Relaxed structures: Ga8Se5S3

Biaxial strain was applied to Ga8Se5S3 in the (0001) plane. Positive strain is tensile. Indices refer to the conventional cell of the ordered crystal (P3m1). The atoms and the rest of the lattice relaxed, so that the only stress is the imposed one.

Ga8Se5S3 (P3m1), relaxed in PBEsol+D3(BJ) (GPAW):
{"group": "P3m1", "cell": {"a": 3.66, "c": 30.582}, "sites": [["Ga", "1a", 0, 0, 0.7117], ["Ga", "1a", 0, 0, 0.7909], ["Ga", "1b", "1/3", "2/3", 0.047], ["Ga", "1b", "1/3", "2/3", 0.4569], ["Ga", "1b", "1/3", "2/3", 0.5362], ["Ga", "1b", "1/3", "2/3", 0.9676], ["Ga", "1c", "2/3", "1/3", 0.2077], ["Ga", "1c", "2/3", "1/3", 0.287], ["S", "1a", 0, 0, 0.0813], ["S", "1b", "1/3", "2/3", 0.1732], ["S", "1c", "2/3", "1/3", 0.4224], ["Se", "1a", 0, 0, 0.9278], ["Se", "1b", "1/3", "2/3", 0.3267], ["Se", "1b", "1/3", "2/3", 0.6719], ["Se", "1b", "1/3", "2/3", 0.8307], ["Se", "1c", "2/3", "1/3", 0.576]]}

Ga8Se5S3 (P3m1), -1% biaxial strain in the (0001) plane, relaxed in r2SCAN+D3(BJ) (VASP) (doubtful):
{"group": "P3m1", "cell": {"a": 3.652, "c": 31.837}, "sites": [["Ga", "1a", 0, 0, 0.7132], ["Ga", "1a", 0, 0, 0.7894], ["Ga", "1b", "1/3", "2/3", 0.0462], ["Ga", "1b", "1/3", "2/3", 0.4578], ["Ga", "1b", "1/3", "2/3", 0.5341], ["Ga", "1b", "1/3", "2/3", 0.9698], ["Ga", "1c", "2/3", "1/3", 0.209], ["Ga", "1c", "2/3", "1/3", 0.2854], ["S", "1a", 0, 0, 0.0786], ["S", "1b", "1/3", "2/3", 0.1766], ["S", "1c", "2/3", "1/3", 0.4252], ["Se", "1a", 0, 0, 0.932], ["Se", "1b", "1/3", "2/3", 0.3231], ["Se", "1b", "1/3", "2/3", 0.6754], ["Se", "1b", "1/3", "2/3", 0.8272], ["Se", "1c", "2/3", "1/3", 0.5719]]}

Ga8Se5S3 (P3m1), -1% biaxial strain in the (0001) plane, relaxed in rev-vdW-DF2 (Quantum ESPRESSO):
{"group": "P3m1", "cell": {"a": 3.682, "c": 31.837}, "sites": [["Ga", "1a", 0, 0, 0.7132], ["Ga", "1a", 0, 0, 0.7899], ["Ga", "1b", "1/3", "2/3", 0.0462], ["Ga", "1b", "1/3", "2/3", 0.4575], ["Ga", "1b", "1/3", "2/3", 0.5344], ["Ga", "1b", "1/3", "2/3", 0.9694], ["Ga", "1c", "2/3", "1/3", 0.2089], ["Ga", "1c", "2/3", "1/3", 0.2857], ["S", "1a", 0, 0, 0.0793], ["S", "1b", "1/3", "2/3", 0.1758], ["S", "1c", "2/3", "1/3", 0.4244], ["Se", "1a", 0, 0, 0.9312], ["Se", "1b", "1/3", "2/3", 0.3238], ["Se", "1b", "1/3", "2/3", 0.675], ["Se", "1b", "1/3", "2/3", 0.828], ["Se", "1c", "2/3", "1/3", 0.5725]]}

Ga8Se5S3 (P3m1), -1% biaxial strain in the (0001) plane, relaxed in PBEsol+D3(BJ) (GPAW):
{"group": "P3m1", "cell": {"a": 3.624, "c": 30.766}, "sites": [["Ga", "1a", 0, 0, 0.7121], ["Ga", "1a", 0, 0, 0.7907], ["Ga", "1b", "1/3", "2/3", 0.0466], ["Ga", "1b", "1/3", "2/3", 0.4571], ["Ga", "1b", "1/3", "2/3", 0.536], ["Ga", "1b", "1/3", "2/3", 0.9677], ["Ga", "1c", "2/3", "1/3", 0.208], ["Ga", "1c", "2/3", "1/3", 0.2868], ["S", "1a", 0, 0, 0.0813], ["S", "1b", "1/3", "2/3", 0.1732], ["S", "1c", "2/3", "1/3", 0.4222], ["Se", "1a", 0, 0, 0.9275], ["Se", "1b", "1/3", "2/3", 0.3269], ["Se", "1b", "1/3", "2/3", 0.6719], ["Se", "1b", "1/3", "2/3", 0.8309], ["Se", "1c", "2/3", "1/3", 0.5761]]}

Ga8Se5S3 (P3m1), +1% biaxial strain in the (0001) plane, relaxed in r2SCAN+D3(BJ) (VASP):
{"group": "P3m1", "cell": {"a": 3.726, "c": 31.524}, "sites": [["Ga", "1a", 0, 0, 0.7127], ["Ga", "1a", 0, 0, 0.7897], ["Ga", "1b", "1/3", "2/3", 0.0467], ["Ga", "1b", "1/3", "2/3", 0.4574], ["Ga", "1b", "1/3", "2/3", 0.5345], ["Ga", "1b", "1/3", "2/3", 0.9695], ["Ga", "1c", "2/3", "1/3", 0.2086], ["Ga", "1c", "2/3", "1/3", 0.2858], ["S", "1a", 0, 0, 0.0783], ["S", "1b", "1/3", "2/3", 0.1769], ["S", "1c", "2/3", "1/3", 0.4257], ["Se", "1a", 0, 0, 0.9324], ["Se", "1b", "1/3", "2/3", 0.3228], ["Se", "1b", "1/3", "2/3", 0.6756], ["Se", "1b", "1/3", "2/3", 0.8268], ["Se", "1c", "2/3", "1/3", 0.5716]]}

Ga8Se5S3 (P3m1), +1% biaxial strain in the (0001) plane, relaxed in rev-vdW-DF2 (Quantum ESPRESSO):
{"group": "P3m1", "cell": {"a": 3.756, "c": 31.453}, "sites": [["Ga", "1a", 0, 0, 0.7125], ["Ga", "1a", 0, 0, 0.7903], ["Ga", "1b", "1/3", "2/3", 0.047], ["Ga", "1b", "1/3", "2/3", 0.4571], ["Ga", "1b", "1/3", "2/3", 0.5349], ["Ga", "1b", "1/3", "2/3", 0.9691], ["Ga", "1c", "2/3", "1/3", 0.2082], ["Ga", "1c", "2/3", "1/3", 0.286], ["S", "1a", 0, 0, 0.0793], ["S", "1b", "1/3", "2/3", 0.1758], ["S", "1c", "2/3", "1/3", 0.4246], ["Se", "1a", 0, 0, 0.9316], ["Se", "1b", "1/3", "2/3", 0.3235], ["Se", "1b", "1/3", "2/3", 0.675], ["Se", "1b", "1/3", "2/3", 0.8278], ["Se", "1c", "2/3", "1/3", 0.5724]]}

Ga8Se5S3 (P3m1), +1% biaxial strain in the (0001) plane, relaxed in PBEsol+D3(BJ) (GPAW):
{"group": "P3m1", "cell": {"a": 3.697, "c": 30.382}, "sites": [["Ga", "1a", 0, 0, 0.7114], ["Ga", "1a", 0, 0, 0.7911], ["Ga", "1b", "1/3", "2/3", 0.0474], ["Ga", "1b", "1/3", "2/3", 0.4566], ["Ga", "1b", "1/3", "2/3", 0.5365], ["Ga", "1b", "1/3", "2/3", 0.9675], ["Ga", "1c", "2/3", "1/3", 0.2072], ["Ga", "1c", "2/3", "1/3", 0.2871], ["S", "1a", 0, 0, 0.0813], ["S", "1b", "1/3", "2/3", 0.1733], ["S", "1c", "2/3", "1/3", 0.4225], ["Se", "1a", 0, 0, 0.928], ["Se", "1b", "1/3", "2/3", 0.3265], ["Se", "1b", "1/3", "2/3", 0.6719], ["Se", "1b", "1/3", "2/3", 0.8306], ["Se", "1c", "2/3", "1/3", 0.5759]]}

Ga8Se5S3 (P3m1), +2% biaxial strain in the (0001) plane, relaxed in r2SCAN+D3(BJ) (VASP):
{"group": "P3m1", "cell": {"a": 3.763, "c": 31.314}, "sites": [["Ga", "1a", 0, 0, 0.7128], ["Ga", "1a", 0, 0, 0.7903], ["Ga", "1b", "1/3", "2/3", 0.0462], ["Ga", "1b", "1/3", "2/3", 0.4575], ["Ga", "1b", "1/3", "2/3", 0.5352], ["Ga", "1b", "1/3", "2/3", 0.9684], ["Ga", "1c", "2/3", "1/3", 0.2084], ["Ga", "1c", "2/3", "1/3", 0.2861], ["S", "1a", 0, 0, 0.0775], ["S", "1b", "1/3", "2/3", 0.177], ["S", "1c", "2/3", "1/3", 0.4261], ["Se", "1a", 0, 0, 0.9316], ["Se", "1b", "1/3", "2/3", 0.3228], ["Se", "1b", "1/3", "2/3", 0.676], ["Se", "1b", "1/3", "2/3", 0.8271], ["Se", "1c", "2/3", "1/3", 0.572]]}

Ga8Se5S3 (P3m1), +2% biaxial strain in the (0001) plane, relaxed in rev-vdW-DF2 (Quantum ESPRESSO):
{"group": "P3m1", "cell": {"a": 3.794, "c": 31.248}, "sites": [["Ga", "1a", 0, 0, 0.7122], ["Ga", "1a", 0, 0, 0.7905], ["Ga", "1b", "1/3", "2/3", 0.0472], ["Ga", "1b", "1/3", "2/3", 0.457], ["Ga", "1b", "1/3", "2/3", 0.5354], ["Ga", "1b", "1/3", "2/3", 0.9687], ["Ga", "1c", "2/3", "1/3", 0.2078], ["Ga", "1c", "2/3", "1/3", 0.2862], ["S", "1a", 0, 0, 0.0791], ["S", "1b", "1/3", "2/3", 0.1758], ["S", "1c", "2/3", "1/3", 0.4249], ["Se", "1a", 0, 0, 0.9315], ["Se", "1b", "1/3", "2/3", 0.3234], ["Se", "1b", "1/3", "2/3", 0.675], ["Se", "1b", "1/3", "2/3", 0.8277], ["Se", "1c", "2/3", "1/3", 0.5726]]}

Ga8Se5S3 (P3m1), +2% biaxial strain in the (0001) plane, relaxed in PBEsol+D3(BJ) (GPAW):
{"group": "P3m1", "cell": {"a": 3.733, "c": 30.188}, "sites": [["Ga", "1a", 0, 0, 0.711], ["Ga", "1a", 0, 0, 0.7913], ["Ga", "1b", "1/3", "2/3", 0.0478], ["Ga", "1b", "1/3", "2/3", 0.4564], ["Ga", "1b", "1/3", "2/3", 0.5368], ["Ga", "1b", "1/3", "2/3", 0.9674], ["Ga", "1c", "2/3", "1/3", 0.2068], ["Ga", "1c", "2/3", "1/3", 0.2873], ["S", "1a", 0, 0, 0.0813], ["S", "1b", "1/3", "2/3", 0.1733], ["S", "1c", "2/3", "1/3", 0.4228], ["Se", "1a", 0, 0, 0.9283], ["Se", "1b", "1/3", "2/3", 0.3263], ["Se", "1b", "1/3", "2/3", 0.672], ["Se", "1b", "1/3", "2/3", 0.8304], ["Se", "1c", "2/3", "1/3", 0.5759]]}

Ga8Se5S3 (P3m1), +2% biaxial strain in the (0001) plane, other dimensions held, relaxed in r2SCAN+D3(BJ) (VASP) (doubtful):
{"group": "P3m1", "cell": {"a": 3.763, "c": 31.738}, "sites": [["Ga", "1a", 0, 0, 0.7131], ["Ga", "1a", 0, 0, 0.7898], ["Ga", "1b", "1/3", "2/3", 0.0462], ["Ga", "1b", "1/3", "2/3", 0.4577], ["Ga", "1b", "1/3", "2/3", 0.5344], ["Ga", "1b", "1/3", "2/3", 0.9693], ["Ga", "1c", "2/3", "1/3", 0.2088], ["Ga", "1c", "2/3", "1/3", 0.2856], ["S", "1a", 0, 0, 0.0772], ["S", "1b", "1/3", "2/3", 0.1777], ["S", "1c", "2/3", "1/3", 0.4266], ["Se", "1a", 0, 0, 0.9329], ["Se", "1b", "1/3", "2/3", 0.3219], ["Se", "1b", "1/3", "2/3", 0.6767], ["Se", "1b", "1/3", "2/3", 0.8262], ["Se", "1c", "2/3", "1/3", 0.5708]]}

Ga8Se5S3 (P3m1), +2% biaxial strain in the (0001) plane, other dimensions held, relaxed in rev-vdW-DF2 (Quantum ESPRESSO):
{"group": "P3m1", "cell": {"a": 3.794, "c": 31.647}, "sites": [["Ga", "1a", 0, 0, 0.7127], ["Ga", "1a", 0, 0, 0.7901], ["Ga", "1b", "1/3", "2/3", 0.0466], ["Ga", "1b", "1/3", "2/3", 0.4574], ["Ga", "1b", "1/3", "2/3", 0.535], ["Ga", "1b", "1/3", "2/3", 0.969], ["Ga", "1c", "2/3", "1/3", 0.2083], ["Ga", "1c", "2/3", "1/3", 0.2859], ["S", "1a", 0, 0, 0.0783], ["S", "1b", "1/3", "2/3", 0.1766], ["S", "1c", "2/3", "1/3", 0.4257], ["Se", "1a", 0, 0, 0.9322], ["Se", "1b", "1/3", "2/3", 0.3227], ["Se", "1b", "1/3", "2/3", 0.6758], ["Se", "1b", "1/3", "2/3", 0.8269], ["Se", "1c", "2/3", "1/3", 0.5718]]}

Ga8Se5S3 (P3m1), +2% biaxial strain in the (0001) plane, other dimensions held, relaxed in PBEsol+D3(BJ) (GPAW):
{"group": "P3m1", "cell": {"a": 3.733, "c": 30.579}, "sites": [["Ga", "1a", 0, 0, 0.7115], ["Ga", "1a", 0, 0, 0.791], ["Ga", "1b", "1/3", "2/3", 0.0472], ["Ga", "1b", "1/3", "2/3", 0.4568], ["Ga", "1b", "1/3", "2/3", 0.5364], ["Ga", "1b", "1/3", "2/3", 0.9676], ["Ga", "1c", "2/3", "1/3", 0.2074], ["Ga", "1c", "2/3", "1/3", 0.287], ["S", "1a", 0, 0, 0.0804], ["S", "1b", "1/3", "2/3", 0.1741], ["S", "1c", "2/3", "1/3", 0.4235], ["Se", "1a", 0, 0, 0.9288], ["Se", "1b", "1/3", "2/3", 0.3257], ["Se", "1b", "1/3", "2/3", 0.6728], ["Se", "1b", "1/3", "2/3", 0.8297], ["Se", "1c", "2/3", "1/3", 0.5751]]}
